Relaxed structures: Sr2In2Al

Films of Sr2In2Al were cut with (001) or (100) faces. Each has the bulk's composition, and bare surfaces. Indices refer to the conventional cell of the ordered crystal (C2/m). The in-plane lattice was held at the bulk's, and all atoms relaxed.

Sr2In2Al (C2/m), relaxed in r2SCAN+rVV10:
{"group": "C2/m", "cell": {"a": 11.923, "b": 4.82, "c": 11.978, "beta": 118.0}, "sites": [["Al", "4i", 0.2164, 0.5, 0.3459], ["In", "4i", 0.0167, 0.5, 0.8824], ["In", "4i", 0.1487, 0.5, 0.5552], ["Sr", "4i", 0.0077, 0, 0.3338], ["Sr", "4i", 0.1895, 0, 0.1094]]}

The (001) surface of Sr2In2Al (C2/m), 10.5 Å film, relaxed in r2SCAN:
10
Lattice="6.4639 0.0083 0 -1.8192 4.4871 0 0 0 21.1796" pbc="T T F"
Sr 1.455 0.59 6.353
In 4.713 1.911 6.605
Sr 2.951 3.809 8.871
Al -0.325 2.481 8.97
In 1.604 0.65 9.916
In 4.263 1.728 11.263
Al 4.373 4.385 12.21
Sr 1.097 3.057 12.309
In 1.154 0.468 14.575
Sr 4.412 1.789 14.827

The (001) surface of Sr2In2Al (C2/m), 10.5 Å film, relaxed in PBEsol:
10
Lattice="6.3838 0.0009 0 -1.8017 4.4441 0 0 0 21.1796" pbc="T T F"
Sr 1.425 0.578 6.428
In 4.632 1.878 6.648
Sr 2.901 3.764 8.889
Al -0.329 2.454 9
In 1.591 0.645 9.931
In 4.201 1.703 11.249
Al 4.318 4.338 12.179
Sr 1.089 3.029 12.291
In 1.159 0.47 14.531
Sr 4.366 1.77 14.752

The (001) surface of Sr2In2Al (C2/m), 10.5 Å film, relaxed in r2SCAN+rVV10:
10
Lattice="6.4303 0.0064 0 -1.811 4.4669 0 0 0 21.1796" pbc="T T F"
Sr 1.446 0.586 6.357
In 4.68 1.897 6.623
Sr 2.933 3.79 8.878
Al -0.323 2.47 8.979
In 1.602 0.649 9.916
In 4.234 1.717 11.263
Al 4.348 4.363 12.2
Sr 1.092 3.043 12.301
In 1.156 0.468 14.556
Sr 4.39 1.78 14.823

The (100) surface of Sr2In2Al (C2/m), 10.4 Å film, relaxed in r2SCAN:
20
Lattice="4.8419 0 0 0 12.0405 0 0 0 22.7495" pbc="T T F"
Sr 2.421 8.775 6.735
Al 0 6.155 6.885
In 0 3.396 7.221
In 0 10.683 8.434
Sr 2.421 1.134 8.498
Sr 2.421 5.226 8.929
In 0 7.811 8.999
In 0 2.959 10.422
Sr 2.421 9.586 10.693
Al 0 0.137 10.834
Al 2.421 3.46 11.916
Sr 0 6.051 12.056
In 2.421 0.637 12.327
In 2.421 7.827 13.75
Sr 0 10.411 13.821
Sr 0 2.462 14.252
In 2.421 4.954 14.315
In 2.421 0.201 15.528
Al 2.421 9.482 15.865
Sr 0 6.862 16.014

The (100) surface of Sr2In2Al (C2/m), 10.4 Å film, relaxed in PBEsol:
20
Lattice="4.7954 0 0 0 11.888 0 0 0 22.7495" pbc="T T F"
Sr 2.398 8.685 6.792
Al 0 6.091 6.895
In 0 3.336 7.289
In 0 10.582 8.456
Sr 2.398 1.139 8.592
Sr 2.398 5.188 8.951
In 0 7.727 9.044
In 0 2.949 10.406
Sr 2.398 9.464 10.71
Al 0 0.151 10.872
Al 2.398 3.4 11.878
Sr 0 5.975 12.039
In 2.398 0.602 12.343
In 2.398 7.712 13.705
Sr 0 10.251 13.799
Sr 0 2.412 14.157
In 2.398 4.857 14.294
In 2.398 0.215 15.46
Al 2.398 9.348 15.855
Sr 0 6.754 15.957

The (100) surface of Sr2In2Al (C2/m), 10.4 Å film, relaxed in r2SCAN+rVV10:
20
Lattice="4.82 0 0 0 11.9793 0 0 0 22.7495" pbc="T T F"
Sr 2.41 8.749 6.736
Al 0 6.132 6.878
In 0 3.378 7.241
In 0 10.633 8.449
Sr 2.41 1.132 8.515
Sr 2.41 5.209 8.937
In 0 7.772 9.01
In 0 2.953 10.419
Sr 2.41 9.529 10.702
Al 0 0.139 10.843
Al 2.41 3.44 11.906
Sr 0 6.029 12.048
In 2.41 0.625 12.331
In 2.41 7.785 13.74
Sr 0 10.348 13.813
Sr 0 2.446 14.234
In 2.41 4.925 14.301
In 2.41 0.2 15.508
Al 2.41 9.426 15.871
Sr 0 6.808 16.013
